Magnetic moments of Co2TlO3 (P-1)

The starting structure is that of KPd2O3 (R-3m), with Pd replaced by Co, and K replaced by Tl.

Method
VASP relaxed the atoms and the lattice in PBE+U, with PBE PAW potentials (O, Co, Tl_d), a 520 eV cutoff, Gaussian smearing of 0.05 eV, U = 3.32 eV on Co d and 5×5×5 k-points along the computed cell's own vectors. r2SCAN was run once at that geometry, with no U, from the same starting spins. The spins are collinear and spin–orbit coupling is left out, so no moment has an orbital part. An atom's moment is the part within a sphere round it, so the atoms' moments needn't add up to the cell's. In a test, such moments on V to Ni lay typically 0.2 to 0.4 μB from measured ordered moments. In a test, a search of spin orders like the one below ended with antiparallel spins for three in four known antiferromagnets, and with parallel ones for seven in eight ferromagnets.

Computing times, on virtual CPUs of a shared Intel Xeon server
Method | k-points | Work | Runs | Total CPU time
PBE+U (VASP) | 5×5×5 | 1 cell of 12 atoms, relaxed | 51 | 58 h
r2SCAN (VASP) | 5×5×5 | 1 cell of 12 atoms, fixed geometry | 1 | 4.7 h
A total includes any relaxation, mostly from another method's geometry, and further runs for band edges, spin states, other properties or references, whose cells and meshes can differ.

The atoms moved far, or the cell changed much in shape, as it relaxed. So its bonds may not be those of the starting structure. The relaxed crystal lies within 0.1 Å of the higher symmetry C2/m. In a test of crystals so near a higher symmetry, about one in twenty had stopped over 1 meV per atom short of its minimum. In a metal, r2SCAN tends to overstate moments. The PBE+U formation energy is against the pure elements, each relaxed by the same method but with no U on Co. It includes the fitted corrections of Wang et al. (2021) that the Materials Project uses: −0.687 eV for each O and −1.638 eV for each Co. In a test on known compounds, such values lay typically 0.05 eV per atom from measured enthalpies, and over 0.18 in one case of ten. It doesn't show whether the crystal is stable against other compounds.

Results
Property | Method and value
Net spin moment of the 12-atom cell | PBE+U gives 10.00 μB, r2SCAN gives 9.41 μB
Formation energy | PBE+U gives −1.099 eV/atom
Volume | PBE+U gives 20.60 Å³ per atom

In PBE+U the state given has parallel spins, and no gap or one of under 0.1 eV. Its spins started with sizes of 4 μB on Co. The crystal was first relaxed from a start with parallel spins, and two other patterns of signs were then tried at that geometry. The first state was taken further. The nearest other had antiparallel spins that cancel, and lay within 1 meV per atom of Co of it, above or below. So small a difference leaves the true order open. The same was done from low starting moments on Co, which ended 30 meV per atom higher, with up to 1.5 μB on Co. While the symmetry was kept, the lowest of these states had partly filled d levels and no gap. So it was relaxed again with no symmetry, which lets the d orbitals fill otherwise. That lowered it by 7 meV per atom, and gave the structure and values here. The orders weren't compared again. Any distortions of under 0.02 Å were then averaged out. The crystal started in the space group R-3m and ended in P-1. That change may belong to this one state at 0 K, and need not be seen in a sample. r2SCAN reached another spin state than PBE+U did.

Structure
The crystal is triclinic (P-1). Its 12-atom cell in extended XYZ format, in Å:
12
Lattice="3.0464 1.6172 7.6423 -3.0679 1.6169 7.6508 -0.011 -3.6504 7.7397" pbc="T T T"
O -1.452 -1.002 16.243
O -0.018 1.278 16.159
O 1.415 -1.002 16.239
O 1.423 0.576 6.767
O -0.01 -1.704 6.852
O -1.443 0.576 6.772
Co -1.548 0.595 15.331
Co 1.509 0.595 15.327
Co -0.009 1.612 7.636
Co -0.019 3.229 15.282
Tl -0.016 -0.304 18.175
Tl -0.013 -0.123 4.836

Spin moments in μB, in the same order of atoms:
PBE+U: 0.11 0.02 0.11 0.11 0.02 0.11 1.96 1.96 2.65 2.71 0.02 0.02
r2SCAN: 0.12 0.08 0.12 0.12 0.08 0.12 1.71 1.71 2.48 2.68 0.02 0.02